Relaxed structures: CdHg2ZnTe4

In CdHg2ZnTe4, one Zn atom in 4 was replaced by B, Ga or Ag. All runs used one cell of 32 atoms, in which the atoms and the lattice relaxed.

CdHg2ZnTe4 (P-42m), relaxed in SOGGA11 (VASP):
{"group": "P-42m", "cell": {"a": 6.642, "c": 6.636}, "sites": [["Cd", "1a", 0, 0, 0], ["Hg", "2f", 0, 0.5, 0.5], ["Te", "4n", 0.2617, 0.2617, 0.7622], ["Zn", "1d", 0.5, 0.5, 0]]}

B substituting for Zn in CdHg2ZnTe4 (P-42m), 1 in 4, relaxed in r2SCAN (our DFT code):
{"group": "I-42m", "cell": {"a": 12.824, "c": 12.871}, "sites": [["B", "2a", 0, 0, 0], ["Cd", "8i", 0.2445, 0.2445, 0.9972], ["Hg", "16j", 0.0047, 0.2459, 0.7546], ["Te", "8i", 0.1052, 0.1052, 0.1058], ["Te", "8i", 0.1222, 0.1222, 0.6158], ["Te", "16j", 0.1173, 0.3778, 0.3796], ["Zn", "2b", 0, 0, 0.5], ["Zn", "4c", 0, 0.5, 0]]}

B substituting for Zn in CdHg2ZnTe4 (P-42m), 1 in 4, relaxed in PBEsol (our DFT code):
{"group": "I-42m", "cell": {"a": 12.704, "c": 12.736}, "sites": [["B", "2a", 0, 0, 0], ["Cd", "8i", 0.2443, 0.2443, 0.9969], ["Hg", "16j", 0.0048, 0.2455, 0.7549], ["Te", "8i", 0.1054, 0.1054, 0.1059], ["Te", "8i", 0.1225, 0.1225, 0.6158], ["Te", "16j", 0.1171, 0.3773, 0.3792], ["Zn", "2b", 0, 0, 0.5], ["Zn", "4c", 0, 0.5, 0]]}

Ga substituting for Zn in CdHg2ZnTe4 (P-42m), 1 in 4, relaxed in r2SCAN (our DFT code):
{"group": "I-42m", "cell": {"a": 12.94, "c": 12.966}, "sites": [["Cd", "8i", 0.2495, 0.2495, 0.9984], ["Ga", "2a", 0, 0, 0], ["Hg", "16j", 0.0037, 0.2519, 0.7481], ["Te", "8i", 0.1196, 0.1196, 0.1208], ["Te", "8i", 0.1201, 0.1201, 0.6173], ["Te", "16j", 0.1193, 0.3803, 0.3818], ["Zn", "2b", 0, 0, 0.5], ["Zn", "4c", 0, 0.5, 0]]}

Ga substituting for Zn in CdHg2ZnTe4 (P-42m), 1 in 4, relaxed in PBEsol (our DFT code):
{"group": "I-42m", "cell": {"a": 12.821, "c": 12.837}, "sites": [["Cd", "8i", 0.2498, 0.2498, 0.9982], ["Ga", "2a", 0, 0, 0], ["Hg", "16j", 0.0034, 0.2516, 0.7483], ["Te", "8i", 0.1203, 0.1203, 0.6175], ["Te", "8i", 0.1204, 0.1204, 0.1213], ["Te", "16j", 0.1194, 0.3801, 0.3815], ["Zn", "2b", 0, 0, 0.5], ["Zn", "4c", 0, 0.5, 0]]}

Ga substituting for Zn in CdHg2ZnTe4 (P-42m), 1 in 4, relaxed in SOGGA11 (VASP):
{"group": "I-42m", "cell": {"a": 13.32, "c": 13.385}, "sites": [["Cd", "8i", 0.2497, 0.2497, 0.9984], ["Ga", "2a", 0, 0, 0], ["Hg", "16j", 0.003, 0.2522, 0.7473], ["Te", "8i", 0.1177, 0.1177, 0.1187], ["Te", "8i", 0.1195, 0.1195, 0.6172], ["Te", "16j", 0.1186, 0.3807, 0.8823], ["Zn", "2b", 0, 0, 0.5], ["Zn", "4c", 0, 0.5, 0]]}

Ag substituting for Zn in CdHg2ZnTe4 (P-42m), 1 in 4, relaxed in r2SCAN (our DFT code):
{"group": "I-42m", "cell": {"a": 12.932, "c": 12.89}, "sites": [["Ag", "2b", 0, 0, 0.5], ["Cd", "8i", 0.248, 0.248, 0.0021], ["Hg", "16j", 0.0038, 0.2507, 0.7509], ["Te", "8i", 0.1184, 0.1184, 0.121], ["Te", "8i", 0.1241, 0.1241, 0.6224], ["Te", "16j", 0.1182, 0.3788, 0.3819], ["Zn", "2a", 0, 0, 0], ["Zn", "4c", 0, 0.5, 0]]}

Ag substituting for Zn in CdHg2ZnTe4 (P-42m), 1 in 4, relaxed in PBEsol (our DFT code):
{"group": "I-42m", "cell": {"a": 12.803, "c": 12.762}, "sites": [["Ag", "2b", 0, 0, 0.5], ["Cd", "8i", 0.2482, 0.2482, 0.0022], ["Hg", "16j", 0.0036, 0.2506, 0.7507], ["Te", "8i", 0.1186, 0.1186, 0.1212], ["Te", "8i", 0.1234, 0.1234, 0.6217], ["Te", "16j", 0.1185, 0.3787, 0.3816], ["Zn", "2a", 0, 0, 0], ["Zn", "4c", 0, 0.5, 0]]}

Ag substituting for Zn in CdHg2ZnTe4 (P-42m), 1 in 4, relaxed in SOGGA11 (VASP):
{"group": "I-42m", "cell": {"a": 13.306, "c": 13.3}, "sites": [["Ag", "2b", 0, 0, 0.5], ["Cd", "8i", 0.2481, 0.2481, 0.002], ["Hg", "16j", 0.0045, 0.2504, 0.7509], ["Te", "8i", 0.118, 0.118, 0.1206], ["Te", "8i", 0.1242, 0.1242, 0.6229], ["Te", "16j", 0.1177, 0.3795, 0.3819], ["Zn", "2a", 0, 0, 0], ["Zn", "4c", 0, 0.5, 0]]}
